Relaxed structures: LaYO3

Biaxial strain was applied to LaYO3 in the (0001) plane. Positive strain is tensile. Indices refer to the conventional cell of the ordered crystal (P-3m1). The atoms and the rest of the lattice relaxed, so that the only stress is the imposed one.

LaYO3 (P-3m1), relaxed in LDA (VASP):
{"group": "P-3m1", "cell": {"a": 3.762, "c": 11.604}, "sites": [["La", "2d", "1/3", "2/3", 0.1311], ["O", "1a", 0, 0, 0], ["O", "1b", 0, 0, 0.5], ["O", "2d", "1/3", "2/3", 0.3393], ["O", "2d", "1/3", "2/3", 0.8076], ["Y", "2d", "1/3", "2/3", 0.6145]]}

LaYO3 (P-3m1), relaxed in RPBE+SOC (our DFT code):
{"group": "P-3m1", "cell": {"a": 3.84, "c": 12.229}, "sites": [["La", "2d", "1/3", "2/3", 0.1319], ["O", "1a", 0, 0, 0], ["O", "1b", 0, 0, 0.5], ["O", "2d", "1/3", "2/3", 0.3365], ["O", "2d", "1/3", "2/3", 0.8087], ["Y", "2d", "1/3", "2/3", 0.618]]}

LaYO3 (P-3m1), relaxed in RPBE (SIESTA):
{"group": "P-3m1", "cell": {"a": 3.849, "c": 12.165}, "sites": [["La", "2d", "1/3", "2/3", 0.1313], ["O", "1a", 0, 0, 0], ["O", "1b", 0, 0, 0.5], ["O", "2d", "1/3", "2/3", 0.337], ["O", "2d", "1/3", "2/3", 0.8086], ["Y", "2d", "1/3", "2/3", 0.6173]]}

LaYO3 (P-3m1), +1.2% biaxial strain in the (0001) plane, relaxed in LDA (VASP):
{"group": "P-3m1", "cell": {"a": 3.807, "c": 11.409}, "sites": [["La", "2d", "1/3", "2/3", 0.1313], ["O", "1a", 0, 0, 0], ["O", "1b", 0, 0, 0.5], ["O", "2d", "1/3", "2/3", 0.3415], ["O", "2d", "1/3", "2/3", 0.8086], ["Y", "2d", "1/3", "2/3", 0.6135]]}

LaYO3 (P-3m1), +1.2% biaxial strain in the (0001) plane, relaxed in RPBE+SOC (our DFT code):
{"group": "P-3m1", "cell": {"a": 3.886, "c": 12.056}, "sites": [["La", "2d", "1/3", "2/3", 0.1324], ["O", "1a", 0, 0, 0], ["O", "1b", 0, 0, 0.5], ["O", "2d", "1/3", "2/3", 0.3376], ["O", "2d", "1/3", "2/3", 0.809], ["Y", "2d", "1/3", "2/3", 0.6176]]}

LaYO3 (P-3m1), +2.4% biaxial strain in the (0001) plane, relaxed in LDA (VASP):
{"group": "P-3m1", "cell": {"a": 3.852, "c": 11.203}, "sites": [["La", "2d", "1/3", "2/3", 0.1314], ["O", "1a", 0, 0, 0], ["O", "1b", 0, 0, 0.5], ["O", "2d", "1/3", "2/3", 0.3442], ["O", "2d", "1/3", "2/3", 0.8095], ["Y", "2d", "1/3", "2/3", 0.6121]]}

LaYO3 (P-3m1), +2.4% biaxial strain in the (0001) plane, relaxed in RPBE+SOC (our DFT code):
{"group": "P-3m1", "cell": {"a": 3.932, "c": 11.881}, "sites": [["La", "2d", "1/3", "2/3", 0.1329], ["O", "1a", 0, 0, 0], ["O", "1b", 0, 0, 0.5], ["O", "2d", "1/3", "2/3", 0.339], ["O", "2d", "1/3", "2/3", 0.8092], ["Y", "2d", "1/3", "2/3", 0.617]]}

LaYO3 (P-3m1), +3.6% biaxial strain in the (0001) plane, relaxed in LDA (VASP):
{"group": "P-3m1", "cell": {"a": 3.897, "c": 10.992}, "sites": [["La", "2d", "1/3", "2/3", 0.1314], ["O", "1a", 0, 0, 0], ["O", "1b", 0, 0, 0.5], ["O", "2d", "1/3", "2/3", 0.3472], ["O", "2d", "1/3", "2/3", 0.8106], ["Y", "2d", "1/3", "2/3", 0.6104]]}

LaYO3 (P-3m1), +3.6% biaxial strain in the (0001) plane, relaxed in RPBE+SOC (our DFT code):
{"group": "P-3m1", "cell": {"a": 3.978, "c": 11.702}, "sites": [["La", "2d", "1/3", "2/3", 0.1334], ["O", "1a", 0, 0, 0], ["O", "1b", 0, 0, 0.5], ["O", "2d", "1/3", "2/3", 0.3407], ["O", "2d", "1/3", "2/3", 0.8094], ["Y", "2d", "1/3", "2/3", 0.616]]}

LaYO3 (P-3m1), +3.6% biaxial strain in the (0001) plane, relaxed in r2SCAN (our DFT code):
{"group": "P-3m1", "cell": {"a": 3.943, "c": 11.337}, "sites": [["La", "2d", "1/3", "2/3", 0.1328], ["O", "1a", 0, 0, 0], ["O", "1b", 0, 0, 0.5], ["O", "2d", "1/3", "2/3", 0.3453], ["O", "2d", "1/3", "2/3", 0.8094], ["Y", "2d", "1/3", "2/3", 0.6122]]}

LaYO3 (P-3m1), +3.6% biaxial strain in the (0001) plane, relaxed in RPBE (SIESTA):
{"group": "P-3m1", "cell": {"a": 3.988, "c": 11.636}, "sites": [["La", "2d", "1/3", "2/3", 0.1328], ["O", "1a", 0, 0, 0], ["O", "1b", 0, 0, 0.5], ["O", "2d", "1/3", "2/3", 0.3421], ["O", "2d", "1/3", "2/3", 0.8097], ["Y", "2d", "1/3", "2/3", 0.6148]]}

LaYO3 (P-3m1), +3.6% biaxial strain in the (0001) plane, other dimensions held, relaxed in LDA (VASP):
{"group": "P-3m1", "cell": {"a": 3.897, "c": 11.604}, "sites": [["La", "2d", "1/3", "2/3", 0.1333], ["O", "1a", 0, 0, 0], ["O", "1b", 0, 0, 0.5], ["O", "2d", "1/3", "2/3", 0.3408], ["O", "2d", "1/3", "2/3", 0.8083], ["Y", "2d", "1/3", "2/3", 0.6153]]}

LaYO3 (P-3m1), +3.6% biaxial strain in the (0001) plane, other dimensions held, relaxed in RPBE+SOC (our DFT code):
{"group": "P-3m1", "cell": {"a": 3.978, "c": 12.226}, "sites": [["La", "2d", "1/3", "2/3", 0.1343], ["O", "1a", 0, 0, 0], ["O", "1b", 0, 0, 0.5], ["O", "2d", "1/3", "2/3", 0.3364], ["O", "2d", "1/3", "2/3", 0.8087], ["Y", "2d", "1/3", "2/3", 0.6197]]}
